Relaxed structures: Al2NP

Biaxial strain was applied to Al2NP in the (11-20) plane. Positive strain is tensile. Indices refer to the conventional cell of the ordered crystal (P3m1). The atoms and the rest of the lattice relaxed, so that the only stress is the imposed one.

Al2NP (P3m1), -2% biaxial strain in the (11-20) plane, relaxed in PBE (VASP):
{"group": "Cm", "cell": {"a": 5.919, "b": 3.54, "c": 5.676, "beta": 90.0}, "sites": [["Al", "2a", 0.0017, 0, 0.5429], ["Al", "2a", 0.3344, 0, 0.9545], ["N", "2a", 0.3356, 0, 0.6219], ["P", "2a", 0.495, 0.5, 0.1307]]}

Al2NP (P3m1), -1% biaxial strain in the (11-20) plane, relaxed in PBE (VASP):
{"group": "Cm", "cell": {"a": 5.98, "b": 3.512, "c": 5.734, "beta": 90.0}, "sites": [["Al", "2a", 0.0009, 0, 0.5416], ["Al", "2a", 0.3339, 0, 0.9543], ["N", "2a", 0.3342, 0, 0.6233], ["P", "2a", 0.4976, 0.5, 0.1309]]}

Al2NP (P3m1), +1% biaxial strain in the (11-20) plane, relaxed in PBE (VASP):
{"group": "Cm", "cell": {"a": 6.1, "b": 3.459, "c": 5.85, "beta": 90.0}, "sites": [["Al", "2a", 0.0013, 0, 0.46], ["Al", "2a", 0.1673, 0.5, 0.0468], ["N", "2a", 0.1673, 0.5, 0.3744], ["P", "2a", 0.4974, 0.5, 0.8688]]}

Al2NP (P3m1), +2% biaxial strain in the (11-20) plane, relaxed in PBE (VASP):
{"group": "Cm", "cell": {"a": 6.161, "b": 3.436, "c": 5.908, "beta": 90.0}, "sites": [["Al", "2a", 0.0027, 0, 0.4606], ["Al", "2a", 0.1677, 0.5, 0.0473], ["N", "2a", 0.1676, 0.5, 0.3733], ["P", "2a", 0.4953, 0.5, 0.8688]]}

Al2NP (P3m1), +2% biaxial strain in the (11-20) plane, other dimensions held, relaxed in PBE (VASP):
{"group": "Cm", "cell": {"a": 6.161, "b": 3.487, "c": 5.908, "beta": 90.0}, "sites": [["Al", "2a", 0.0018, 0, 0.4605], ["Al", "2a", 0.1673, 0.5, 0.0464], ["N", "2a", 0.167, 0.5, 0.3731], ["P", "2a", 0.4972, 0.5, 0.87]]}
